Relaxed structures: Y2TaNbO8

One point defect at a time was put into Y2TaNbO8: O vacancy (site 3 of 4); O vacancy (site 4 of 4); Nb interstitial. The perfect cell has 24 atoms. Its lattice was held, and the atoms relaxed.

A neutral Nb interstitial in Y2TaNbO8 (C2), 24-atom cell, spin-polarized, relaxed in PBE (VASP):
25
Lattice="-0.1603 -5.539 -3.8475 -0.1603 5.539 -3.8475 7.069 0 0.0299" pbc="T T T"
O 3.278 -0.336 -5.874
Ta 1.527 1.048 -5.764
O -0.225 -0.336 -5.654
Y 5.061 1.475 -5.749
O -0.005 2.288 -5.382
O 4.694 3.198 -4.173
O 1.4 -2.257 -4.06
Y 3.583 -1.474 -4.016
O 5.117 -5.203 -3.928
O 1.63 0.423 -3.901
Nb 3.377 4.482 -3.881
O 1.583 -5.116 -3.779
Nb 6.906 -1.057 -3.769
O 5.166 0.336 -3.722
O 1.814 3.282 -3.62
Y 6.7 4.065 -3.634
O 5.589 -2.341 -3.477
O 3.218 -3.251 -2.298
O 6.609 2.305 -2.162
Nb 1.687 -1.838 -1.916
O -0.022 -0.344 -1.905
O 3.396 -0.344 -1.928
Ta 5.222 1.059 -1.901
Y 1.687 1.545 -1.916
O 3.835 2.305 -1.641
